Relaxed structures: MoReS2Se2

Sheets with different numbers of (001) layers were taken from layered MoReS2Se2, stacked as in the bulk. Indices refer to the conventional cell of the ordered crystal (P21/m). Each sheet stands free in vacuum, and its atoms and in-plane lattice relaxed.

A sheet of MoReS2Se2 (P21/m), 1 layer, relaxed in PBE+D3(BJ) (VASP):
6
Lattice="3.1534 0 0 0 5.5818 0 0 0 16.4875" pbc="T T F"
Se 2.365 2.232 6.478
S 0.788 5.005 6.861
Re 2.365 0.513 8.305
Mo 0.788 3.025 8.306
S 2.365 2.234 9.931
Se 0.788 4.999 9.974

A sheet of MoReS2Se2 (P21/m), 2 layers, relaxed in PBE+D3(BJ) (VASP):
12
Lattice="3.165 0 0 0 5.5612 0 0 0 22.8393" pbc="T T F"
Se 2.374 2.225 6.485
S 0.791 4.992 6.852
Re 2.374 0.5 8.297
Mo 0.791 3.025 8.303
S 2.374 2.222 9.919
Se 0.791 4.986 9.975
Se 2.374 0.466 12.864
S 0.791 3.23 12.921
Mo 2.374 2.427 14.537
Re 0.791 4.953 14.543
S 2.374 0.46 15.987
Se 0.791 3.227 16.355
